Relaxed structures: InAl2N3

In InAl2N3, every Al atom was replaced by B or Ga. Each began in the structure of InAl2N3, and the atoms and the lattice relaxed within its symmetry.

InAl2N3 (P3m1), relaxed in HSE06 (our DFT code):
{"group": "P3m1", "cell": {"a": 3.237, "c": 15.865}, "sites": [["Al", "1a", 0, 0, 0.8345], ["Al", "1c", "2/3", "1/3", 0.3342], ["Al", "1c", "2/3", "1/3", 0.6802], ["Al", "1c", "2/3", "1/3", 0.9884], ["In", "1a", 0, 0, 0.1618], ["In", "1a", 0, 0, 0.5076], ["N", "1a", 0, 0, 0.2991], ["N", "1a", 0, 0, 0.6449], ["N", "1a", 0, 0, 0.9529], ["N", "1c", "2/3", "1/3", 0.106], ["N", "1c", "2/3", "1/3", 0.4518], ["N", "1c", "2/3", "1/3", 0.7987]]}

InAl2N3 (P3m1), relaxed in SCAN0 (VASP):
{"group": "P3m1", "cell": {"a": 3.22, "c": 15.785}, "sites": [["Al", "1a", 0, 0, 0.8347], ["Al", "1c", "2/3", "1/3", 0.3344], ["Al", "1c", "2/3", "1/3", 0.6802], ["Al", "1c", "2/3", "1/3", 0.9885], ["In", "1a", 0, 0, 0.162], ["In", "1a", 0, 0, 0.5074], ["N", "1a", 0, 0, 0.2993], ["N", "1a", 0, 0, 0.6447], ["N", "1a", 0, 0, 0.9528], ["N", "1c", "2/3", "1/3", 0.1058], ["N", "1c", "2/3", "1/3", 0.4517], ["N", "1c", "2/3", "1/3", 0.7986]]}

InAl2N3 (P3m1), relaxed in LDA (CP2K):
{"group": "P3m1", "cell": {"a": 3.214, "c": 15.831}, "sites": [["Al", "1a", 0, 0, 0.8344], ["Al", "1c", "2/3", "1/3", 0.3341], ["Al", "1c", "2/3", "1/3", 0.6805], ["Al", "1c", "2/3", "1/3", 0.9879], ["In", "1a", 0, 0, 0.1624], ["In", "1a", 0, 0, 0.5087], ["N", "1a", 0, 0, 0.2994], ["N", "1a", 0, 0, 0.6456], ["N", "1a", 0, 0, 0.9523], ["N", "1c", "2/3", "1/3", 0.105], ["N", "1c", "2/3", "1/3", 0.4512], ["N", "1c", "2/3", "1/3", 0.7985]]}

InB2N3 (P3m1), relaxed in r2SCAN (our DFT code):
{"group": "P3m1", "cell": {"a": 2.867, "c": 14.769}, "sites": [["B", "1a", 0, 0, 0.8398], ["B", "1c", "2/3", "1/3", 0.3388], ["B", "1c", "2/3", "1/3", 0.6983], ["B", "1c", "2/3", "1/3", 0.9804], ["In", "1a", 0, 0, 0.1586], ["In", "1a", 0, 0, 0.5178], ["N", "1a", 0, 0, 0.3032], ["N", "1a", 0, 0, 0.6625], ["N", "1a", 0, 0, 0.9418], ["N", "1c", "2/3", "1/3", 0.0792], ["N", "1c", "2/3", "1/3", 0.4382], ["N", "1c", "2/3", "1/3", 0.8012]]}

InB2N3 (P3m1), relaxed in HSE06 (our DFT code):
{"group": "P3m1", "cell": {"a": 2.857, "c": 14.691}, "sites": [["B", "1a", 0, 0, 0.8395], ["B", "1c", "2/3", "1/3", 0.3386], ["B", "1c", "2/3", "1/3", 0.698], ["B", "1c", "2/3", "1/3", 0.9802], ["In", "1a", 0, 0, 0.1585], ["In", "1a", 0, 0, 0.5177], ["N", "1a", 0, 0, 0.3032], ["N", "1a", 0, 0, 0.6623], ["N", "1a", 0, 0, 0.9422], ["N", "1c", "2/3", "1/3", 0.0797], ["N", "1c", "2/3", "1/3", 0.4387], ["N", "1c", "2/3", "1/3", 0.8013]]}

InB2N3 (P3m1), relaxed in SCAN0 (VASP):
{"group": "P3m1", "cell": {"a": 2.853, "c": 14.64}, "sites": [["B", "1a", 0, 0, 0.8396], ["B", "1c", "2/3", "1/3", 0.3388], ["B", "1c", "2/3", "1/3", 0.698], ["B", "1c", "2/3", "1/3", 0.9806], ["In", "1a", 0, 0, 0.1587], ["In", "1a", 0, 0, 0.5175], ["N", "1a", 0, 0, 0.3029], ["N", "1a", 0, 0, 0.6618], ["N", "1a", 0, 0, 0.9422], ["N", "1c", "2/3", "1/3", 0.0801], ["N", "1c", "2/3", "1/3", 0.4387], ["N", "1c", "2/3", "1/3", 0.8011]]}

InB2N3 (P3m1), relaxed in LDA (CP2K):
{"group": "P3m1", "cell": {"a": 2.834, "c": 14.747}, "sites": [["B", "1a", 0, 0, 0.8392], ["B", "1c", "2/3", "1/3", 0.3382], ["B", "1c", "2/3", "1/3", 0.6983], ["B", "1c", "2/3", "1/3", 0.9792], ["In", "1a", 0, 0, 0.1593], ["In", "1a", 0, 0, 0.519], ["N", "1a", 0, 0, 0.3038], ["N", "1a", 0, 0, 0.6639], ["N", "1a", 0, 0, 0.9416], ["N", "1c", "2/3", "1/3", 0.0782], ["N", "1c", "2/3", "1/3", 0.4376], ["N", "1c", "2/3", "1/3", 0.8017]]}

InGa2N3 (P3m1), relaxed in r2SCAN (our DFT code):
{"group": "P3m1", "cell": {"a": 3.297, "c": 16.233}, "sites": [["Ga", "1a", 0, 0, 0.8347], ["Ga", "1c", "2/3", "1/3", 0.3345], ["Ga", "1c", "2/3", "1/3", 0.6774], ["Ga", "1c", "2/3", "1/3", 0.9919], ["In", "1a", 0, 0, 0.1632], ["In", "1a", 0, 0, 0.5059], ["N", "1a", 0, 0, 0.2973], ["N", "1a", 0, 0, 0.6399], ["N", "1a", 0, 0, 0.9546], ["N", "1c", "2/3", "1/3", 0.1103], ["N", "1c", "2/3", "1/3", 0.453], ["N", "1c", "2/3", "1/3", 0.7972]]}

InGa2N3 (P3m1), relaxed in HSE06 (our DFT code):
{"group": "P3m1", "cell": {"a": 3.297, "c": 16.186}, "sites": [["Ga", "1a", 0, 0, 0.8346], ["Ga", "1c", "2/3", "1/3", 0.3345], ["Ga", "1c", "2/3", "1/3", 0.677], ["Ga", "1c", "2/3", "1/3", 0.9921], ["In", "1a", 0, 0, 0.1631], ["In", "1a", 0, 0, 0.5055], ["N", "1a", 0, 0, 0.2971], ["N", "1a", 0, 0, 0.6394], ["N", "1a", 0, 0, 0.9548], ["N", "1c", "2/3", "1/3", 0.1111], ["N", "1c", "2/3", "1/3", 0.4535], ["N", "1c", "2/3", "1/3", 0.7972]]}

InGa2N3 (P3m1), relaxed in SCAN0 (VASP):
{"group": "P3m1", "cell": {"a": 3.277, "c": 16.111}, "sites": [["Ga", "1a", 0, 0, 0.8348], ["Ga", "1c", "2/3", "1/3", 0.3348], ["Ga", "1c", "2/3", "1/3", 0.6771], ["Ga", "1c", "2/3", "1/3", 0.992], ["In", "1a", 0, 0, 0.1633], ["In", "1a", 0, 0, 0.5056], ["N", "1a", 0, 0, 0.2971], ["N", "1a", 0, 0, 0.6393], ["N", "1a", 0, 0, 0.9547], ["N", "1c", "2/3", "1/3", 0.1108], ["N", "1c", "2/3", "1/3", 0.4535], ["N", "1c", "2/3", "1/3", 0.797]]}

InGa2N3 (P3m1), relaxed in LDA (CP2K):
{"group": "P3m1", "cell": {"a": 3.277, "c": 16.169}, "sites": [["Ga", "1a", 0, 0, 0.8346], ["Ga", "1c", "2/3", "1/3", 0.3345], ["Ga", "1c", "2/3", "1/3", 0.6772], ["Ga", "1c", "2/3", "1/3", 0.9919], ["In", "1a", 0, 0, 0.1637], ["In", "1a", 0, 0, 0.5063], ["N", "1a", 0, 0, 0.2972], ["N", "1a", 0, 0, 0.6398], ["N", "1a", 0, 0, 0.9545], ["N", "1c", "2/3", "1/3", 0.1104], ["N", "1c", "2/3", "1/3", 0.4529], ["N", "1c", "2/3", "1/3", 0.797]]}

InGa2N3 (P3m1), held on the lattice of InAl2N3, relaxed in r2SCAN (our DFT code):
{"group": "P3m1", "cell": {"a": 3.238, "c": 15.931}, "sites": [["Ga", "1a", 0, 0, 0.8344], ["Ga", "1c", "2/3", "1/3", 0.3342], ["Ga", "1c", "2/3", "1/3", 0.6773], ["Ga", "1c", "2/3", "1/3", 0.9914], ["In", "1a", 0, 0, 0.1637], ["In", "1a", 0, 0, 0.5066], ["N", "1a", 0, 0, 0.2975], ["N", "1a", 0, 0, 0.6404], ["N", "1a", 0, 0, 0.9545], ["N", "1c", "2/3", "1/3", 0.1099], ["N", "1c", "2/3", "1/3", 0.4528], ["N", "1c", "2/3", "1/3", 0.7974]]}

InGa2N3 (P3m1), held on the lattice of InAl2N3, relaxed in PBEsol (our DFT code):
{"group": "P3m1", "cell": {"a": 3.24, "c": 15.915}, "sites": [["Ga", "1a", 0, 0, 0.8343], ["Ga", "1c", "2/3", "1/3", 0.3341], ["Ga", "1c", "2/3", "1/3", 0.677], ["Ga", "1c", "2/3", "1/3", 0.9914], ["In", "1a", 0, 0, 0.1639], ["In", "1a", 0, 0, 0.5066], ["N", "1a", 0, 0, 0.2975], ["N", "1a", 0, 0, 0.6402], ["N", "1a", 0, 0, 0.9546], ["N", "1c", "2/3", "1/3", 0.1102], ["N", "1c", "2/3", "1/3", 0.4529], ["N", "1c", "2/3", "1/3", 0.7973]]}

InGa2N3 (P3m1), held on the lattice of InAl2N3, relaxed in HSE06 (our DFT code):
{"group": "P3m1", "cell": {"a": 3.237, "c": 15.865}, "sites": [["Ga", "1a", 0, 0, 0.8343], ["Ga", "1c", "2/3", "1/3", 0.3341], ["Ga", "1c", "2/3", "1/3", 0.6769], ["Ga", "1c", "2/3", "1/3", 0.9915], ["In", "1a", 0, 0, 0.1636], ["In", "1a", 0, 0, 0.5061], ["N", "1a", 0, 0, 0.2973], ["N", "1a", 0, 0, 0.6399], ["N", "1a", 0, 0, 0.9548], ["N", "1c", "2/3", "1/3", 0.1107], ["N", "1c", "2/3", "1/3", 0.4533], ["N", "1c", "2/3", "1/3", 0.7974]]}

InGa2N3 (P3m1), held on the lattice of InAl2N3, relaxed in SCAN0 (VASP):
{"group": "P3m1", "cell": {"a": 3.22, "c": 15.785}, "sites": [["Ga", "1a", 0, 0, 0.8343], ["Ga", "1c", "2/3", "1/3", 0.3343], ["Ga", "1c", "2/3", "1/3", 0.6767], ["Ga", "1c", "2/3", "1/3", 0.9917], ["In", "1a", 0, 0, 0.1636], ["In", "1a", 0, 0, 0.5064], ["N", "1a", 0, 0, 0.2974], ["N", "1a", 0, 0, 0.6399], ["N", "1a", 0, 0, 0.9547], ["N", "1c", "2/3", "1/3", 0.1106], ["N", "1c", "2/3", "1/3", 0.4533], ["N", "1c", "2/3", "1/3", 0.7971]]}

InGa2N3 (P3m1), held on the lattice of InAl2N3, relaxed in LDA (CP2K):
{"group": "P3m1", "cell": {"a": 3.214, "c": 15.831}, "sites": [["Ga", "1a", 0, 0, 0.8343], ["Ga", "1c", "2/3", "1/3", 0.3341], ["Ga", "1c", "2/3", "1/3", 0.6771], ["Ga", "1c", "2/3", "1/3", 0.9913], ["In", "1a", 0, 0, 0.1642], ["In", "1a", 0, 0, 0.507], ["N", "1a", 0, 0, 0.2975], ["N", "1a", 0, 0, 0.6403], ["N", "1a", 0, 0, 0.9544], ["N", "1c", "2/3", "1/3", 0.1099], ["N", "1c", "2/3", "1/3", 0.4527], ["N", "1c", "2/3", "1/3", 0.7972]]}
